Relaxed structures: PdSnS

In PdSnS, every Sn atom was replaced by Si or Pb. Each began in the structure of PdSnS, and the atoms and the lattice relaxed within its symmetry.

PdSnS (Pca21), relaxed in r2SCAN (VASP):
{"group": "Pca2_1", "cell": {"a": 6.184, "b": 6.188, "c": 6.152}, "sites": [["Pd", "4a", 0.0063, 0.7658, 0.0003], ["S", "4a", 0.1229, 0.8703, 0.6239], ["Sn", "4a", 0.1126, 0.3645, 0.891]]}

PdSnS (Pca21), relaxed in BEEF-vdW (VASP):
{"group": "Pca2_1", "cell": {"a": 6.291, "b": 6.274, "c": 6.262}, "sites": [["Pd", "4a", 0.0075, 0.7666, 0.9999], ["S", "4a", 0.123, 0.8689, 0.6242], ["Sn", "4a", 0.1126, 0.3626, 0.8912]]}

PdSiS (Pca21), relaxed in BEEF-vdW (VASP):
{"group": "Pca2_1", "cell": {"a": 5.869, "b": 6.01, "c": 5.794}, "sites": [["Pd", "4a", 0.0135, 0.2618, 0.5059], ["S", "4a", 0.1116, 0.857, 0.6072], ["Si", "4a", 0.1008, 0.3666, 0.9022]]}

PdPbS (Pca21), relaxed in PBEsol (VASP):
{"group": "Pca2_1", "cell": {"a": 6.27, "b": 6.131, "c": 6.288}, "sites": [["Pb", "4a", 0.1273, 0.3602, 0.8801], ["Pd", "4a", 0.0248, 0.7841, 0.9989], ["S", "4a", 0.1255, 0.8733, 0.6363]]}

PdPbS (Pca21), relaxed in BEEF-vdW (VASP):
{"group": "Pca2_1", "cell": {"a": 6.487, "b": 6.239, "c": 6.538}, "sites": [["Pb", "4a", 0.1275, 0.3521, 0.879], ["Pd", "4a", 0.0261, 0.7832, 0.9985], ["S", "4a", 0.1258, 0.8667, 0.6379]]}

PdPbS (Pca21), held on the lattice of PdSnS, relaxed in r2SCAN (VASP):
{"group": "Pca2_1", "cell": {"a": 6.182, "b": 6.188, "c": 6.153}, "sites": [["Pb", "4a", 0.1241, 0.3648, 0.8832], ["Pd", "4a", 0.0207, 0.7799, 0.9993], ["S", "4a", 0.1242, 0.8756, 0.6329]]}

PdPbS (Pca21), held on the lattice of PdSnS, relaxed in PBEsol (VASP):
{"group": "Pca2_1", "cell": {"a": 6.122, "b": 6.115, "c": 6.094}, "sites": [["Pb", "4a", 0.1255, 0.3661, 0.8825], ["Pd", "4a", 0.0232, 0.7835, 0.9989], ["S", "4a", 0.1245, 0.8775, 0.6339]]}

PdPbS (Pca21), held on the lattice of PdSnS, relaxed in BEEF-vdW (VASP):
{"group": "Pca2_1", "cell": {"a": 6.288, "b": 6.275, "c": 6.263}, "sites": [["Pb", "4a", 0.1243, 0.3622, 0.8829], ["Pd", "4a", 0.0236, 0.7821, 0.9985], ["S", "4a", 0.124, 0.8748, 0.6339]]}
